ZrCrMnOs (I-4m2)

This crystal was built from ZrMoMnOs (F-43m; itself made from Ta2MnOs by substitution) by replacing Mo by Cr.

How was it computed?
PBE: plane-wave DFT (VASP), gave the structure
PET-OMat-S: machine-learned potential, relaxed for itself
r2SCAN: meta-GGA DFT (VASP), at the PBE geometry

Computing times, on virtual CPUs of a shared server
Method | k-points | One run
PBE (VASP) | 9×9×6 | 2.5 min on 16 CPUs
r2SCAN (VASP) | 9×9×6 | 5.3 min on 8 CPUs
PET-OMat-S | n/a | under 1 s on 1 CPU
One run is the wall time to compute the 8-atom cell from scratch, at fixed geometry with those k-points, plus any analysis of its bands, orbitals and charges, which differs between methods.

The relaxed crystal lies within 0.1 Å of the higher symmetry F-43m. In a test of crystals so near a higher symmetry, about one in twenty had stopped over 1 meV per atom short of its minimum. The density of states is a broadened average over interpolated bands, and can be 20% or more from the value at the Fermi level itself. The formation energy's elemental references include antiferromagnetic fcc Mn. Bulk ZrCrMnOs was computed with one antiparallel order, which can lower its symmetry. At its relaxed geometry under PBE, the parallel order ends within 15 meV per magnetic atom, so the true order is left open.

Where are the atoms?
The crystal is tetragonal (I-4m2). Its 8-atom cell in POSCAR format:
ZrCrMnOs
1.0
0 3.0958 3.0958
0 -3.0958 3.0958
6.1471 0 0
Mn Zr Cr Os
2 2 2 2
Direct
0 0 0.5
0.5 0.5 0
0.5 0 0.75
0 0.5 0.25
0.5 0 0.25
0 0.5 0.75
0 0 0
0.5 0.5 0.5

What does the calculation predict?
Property | PBE | PET-OMat-S | r2SCAN
Formation energy (eV/atom) | 0.064 | 0.006 | n/a
Spin moment per atom (μB) | 0.00 | n/a | 0.67
Volume per atom (Å³) | 14.73 | 14.83 | n/a
Bulk modulus (GPa) | n/a | 173 | n/a
Density of states within 0.4 eV of E_F (states/eV per atom) | 1.22 | n/a | 1.22

It has no band gap in PBE, and the states at the Fermi level are mainly Cr d and Mn d.

What is known of its stability?
At 0 K, PET-OMat-S finds no imaginary vibration in a supercell of 64 atoms. In PBE it is unstable against its elements.